Monoclinic Nb9FeRu2 from first principles

Nb9FeRu2 was derived from Nb3Ru (P4/mmm) by replacing 33.3% of the Ru by Fe in an ordered pattern.

The geometry is from PBEsol (420 eV cutoff) under symmetry constraints. Values from the hybrid HSE06 and the machine-learned potential PET-OMat-S follow a separate relaxation.

Computing times, on virtual CPUs of a shared AMD EPYC server
Method | k-points | One run
PBEsol | 6×6×5 | 82 s on 1 CPU
r2SCAN | 6×6×5 | 74 s on 1 CPU
HSE06 | 6×6×5 | 87 s on 8 CPUs
PET-OMat-S | n/a | under 1 s on 1 CPU
One run is the wall time to compute the 12-atom cell from scratch, at fixed geometry with those k-points, plus any analysis of its bands, orbitals and charges, which differs between methods.

The properties listed below are for a state with no moment on Fe. HSE06 tends to make a metal's bands too wide and its moments too large, so a GGA is often nearer to measurement. The density of states is a broadened average over interpolated bands, and can be 20% or more from the value at the Fermi level itself.

The crystal is monoclinic (C2/m). Its primitive cell in extended XYZ format, in Å:
12
Lattice="-4.5003 0.0053 -3.1874 -0.0053 4.5003 -3.1874 4.4944 -4.4944 -3.1716" pbc="T T T"
Nb 0 0 0
Nb -0.011 0.011 -3.181
Nb 0 0 -6.365
Nb 0.017 -2.245 -4.781
Nb -0.003 2.25 -1.594
Nb -0.028 2.256 -4.766
Nb -2.25 0.003 -1.594
Nb -2.256 0.028 -4.766
Nb 2.245 -0.017 -4.781
Fe -2.253 2.253 -3.187
Ru -2.258 2.258 -6.371
Ru 2.247 -2.247 -3.176

At 0 K, PBEsol finds no imaginary vibration at the zone centre.

Formation energy (eV/atom): PBEsol gives −0.141, HSE06 gives −0.123, PET-OMat-S gives −0.114
Volume per atom (Å³): PBEsol gives 16.09, HSE06 gives 16.28, PET-OMat-S gives 16.85
Bulk modulus (GPa): PBEsol gives 217, PET-OMat-S gives 193
Density of states within 0.4 eV of E_F (states/eV per atom): PBEsol gives 0.72, HSE06 gives 0.47
Shear modulus (GPa): PBEsol gives 83, PET-OMat-S gives 60
Debye temperature from elasticity (K): PBEsol gives 392, PET-OMat-S gives 339

It has no band gap in PBEsol. It has none in HSE06 either.